Computed properties of ScGe2SbSe4S (Cm)

ScGe2SbSe4S was modelled from ScGe2SbTe5 (Cm; itself made from Ge2Sb2Te5 by substitution) by replacing Te by Se, then replacing 20% of the Se by S in an ordered pattern.

We optimised the atoms and lattice with plane-wave HSE06 in our DFT code, keeping the symmetry. For comparison we relaxed it with r2SCAN (our DFT code) and the hybrid HSE12+SOC (our DFT code).

Computing times, on virtual CPUs of a shared AMD EPYC server
Method | k-points | One run
HSE06 (our DFT code) | 3×3×2 | 1.7 min on 1 CPU
r2SCAN (our DFT code) | 5×5×4 | 1.8 min on 1 CPU
r2SCAN+rVV10 (our DFT code) | 5×5×4 | 54 s on 1 CPU
HSE12+SOC (our DFT code) | 3×3×2 | 2.5 min on 8 CPUs
RPA@r2SCAN (VASP) | n/a | not given
One run is the wall time to compute the 9-atom cell from scratch, at fixed geometry with those k-points, plus any analysis of its bands, orbitals and charges, which differs between methods. Semilocal runs correct the energies, forces and stresses of HSE06 (our DFT code) and HSE12+SOC (our DFT code) for a coarse k-mesh, and a single run's time leaves them out. The RPA's time for a cell covers about twenty starts of its program, on the primitive cell and several k-meshes, which count as one run.

The formation energy's elemental references include the S8 molecule. HSE12 is a refit of the screened hybrid HSE06, with more exact exchange. The HSE06 k-mesh is coarse, which can put its gap about 0.05 eV off.

data_ScGe2SbSe4S
_symmetry_space_group_name_H-M 'Cm'
_symmetry_Int_Tables_number 8
_cell_length_a 12.684
_cell_length_b 5.547
_cell_length_c 9.069
_cell_angle_alpha 90
_cell_angle_beta 134.22
_cell_angle_gamma 90
loop_
_atom_site_label
_atom_site_fract_x
_atom_site_fract_y
_atom_site_fract_z
Sc1 0.7045 0 0.5937
Ge1 0.4682 0 0.9805
Ge2 0.0664 0 0.7809
Sb1 0.3266 0 0.4097
S1 0.8132 0 0.4393
Se1 0.4272 0 0.2297
Se2 0.9828 0 0.9693
Se3 0.5944 0 0.7746
Se4 0.2168 0 0.6224

Property | HSE06 | r2SCAN | HSE12+SOC
Band gap (eV) | 1.04 | 0.81 | 1.07
Formation energy (eV/atom) | −0.666 | −0.677 | n/a
Volume per atom (Å³) | 25.40 | 25.38 | 25.55
Harmonic-mean electron mass (m_e) | n/a | 0.260 | 0.226
Harmonic-mean hole mass (m_e) | n/a | 0.18 | 0.18

In HSE06 the gap is indirect.

At 0 K, HSE06 finds it unstable, with imaginary vibration at the zone centre (down to 85i cm⁻¹). The RPA's numerical error is about 5 meV per atom in a crystal with a clear gap and 15 in one without, or at times three times that, so it doesn't resolve smaller differences. In RPA@r2SCAN (VASP), at the HSE06 geometry, this crystal's formation energy from the elements is −0.639 eV/atom.